Relaxed structures: Ge4SnSiN8

One point defect at a time was put into Ge4SnSiN8: N vacancy (next to 2 Ge, 1 Si and 1 Sn); N vacancy (next to 3 Ge and 1 Sn); Ge vacancy (4-fold site). The perfect cell has 28 atoms. Its lattice was held, and the atoms relaxed.

A neutral N vacancy (next to 2 Ge, 1 Si and 1 Sn) in Ge4SnSiN8 (R3m), 28-atom cell, relaxed in PBEsol:
27
Lattice="-5.8521 0 0 2.9261 5.0681 0 0 -3.3787 -9.6363" pbc="T T T"
N -4.415 -2.505 -9.106
N -1.485 -2.521 -9.122
N -2.964 0.008 -9.106
N -0.013 0.008 -9.133
Si -2.93 -1.687 -8.496
Sn -2.968 1.713 -7.845
Ge 0.078 -0.045 -7.191
N -2.826 -1.747 -6.633
N -1.458 0.842 -6.582
N 0.091 -1.775 -6.437
N 1.583 0.808 -6.437
Ge -2.752 -0.083 -5.504
Ge -1.304 2.424 -5.504
Ge 1.581 2.466 -5.278
N -1.407 -0.874 -4.261
N -2.84 1.64 -4.288
N 0.053 1.656 -4.261
Si -0.03 0.018 -3.53
Sn -0.306 3.556 -3.183
Ge -3.014 1.74 -2.358
N 1.285 2.637 -1.79
N -3.005 -0.026 -1.708
N -0.081 0.047 -1.692
N -1.48 2.615 -1.708
Ge -0.029 1.734 -0.655
Ge 1.41 4.226 -0.655
Ge -1.497 4.243 -0.56

A neutral N vacancy (next to 3 Ge and 1 Sn) in Ge4SnSiN8 (R3m), 28-atom cell, relaxed in PBEsol:
27
Lattice="-5.8521 0 0 2.9261 5.0681 0 0 -3.3787 -9.6363" pbc="T T T"
N -0.055 -0.032 -9.199
N -4.478 -2.585 -9.056
N -1.523 -2.574 -9.105
N -2.991 -0.032 -9.105
Si -2.988 -1.725 -8.476
Sn -3.117 1.579 -7.735
Ge 0.121 0.07 -7.235
N -2.898 -1.673 -6.609
N 0.012 -1.736 -6.545
N -1.497 0.878 -6.545
Ge -1.397 2.572 -5.537
Ge -2.784 0.059 -5.351
Ge 1.585 2.628 -5.351
N -4.347 -0.787 -4.362
N 0.071 1.697 -4.362
N -1.429 -0.825 -4.254
N -2.851 1.733 -4.292
Si 0.051 0.03 -3.655
Sn -0.046 3.352 -3.017
Ge -2.942 1.68 -2.35
N -0.014 -0.008 -1.78
N -2.964 -0.075 -1.712
N -1.437 2.549 -1.693
N 1.379 2.539 -1.712
Ge -0.02 1.666 -0.565
Ge -1.494 4.218 -0.565
Ge 1.42 4.198 -0.631

A neutral Ge vacancy (4-fold site) in Ge4SnSiN8 (R3m), 28-atom cell, spin-polarized, relaxed in PBEsol:
27
Lattice="-5.8521 0 0 2.9261 5.0681 0 0 -3.3787 -9.6363" pbc="T T T"
N 0 0 -9.353
N -4.386 -2.532 -9.121
N -1.466 -2.532 -9.121
N -2.926 -0.004 -9.121
Si -2.926 -1.689 -8.44
Sn -2.926 1.689 -7.856
N -2.926 -1.689 -6.573
N 0 -1.829 -6.45
N -1.584 0.915 -6.45
N 1.584 0.915 -6.45
Ge -2.926 0.014 -5.419
Ge -1.475 2.527 -5.419
Ge 1.475 2.527 -5.419
N -4.393 -0.843 -4.292
N -1.459 -0.843 -4.292
N 0 1.685 -4.292
N -2.926 1.689 -4.23
Si 0 0 -3.665
Sn 0 3.379 -3.018
Ge -2.926 1.689 -2.368
N 0 0 -1.774
N -2.926 -0.049 -1.727
N -1.421 2.558 -1.727
N 1.421 2.558 -1.727
Ge 0 1.692 -0.61
Ge -1.461 4.222 -0.61
Ge 1.461 4.222 -0.61
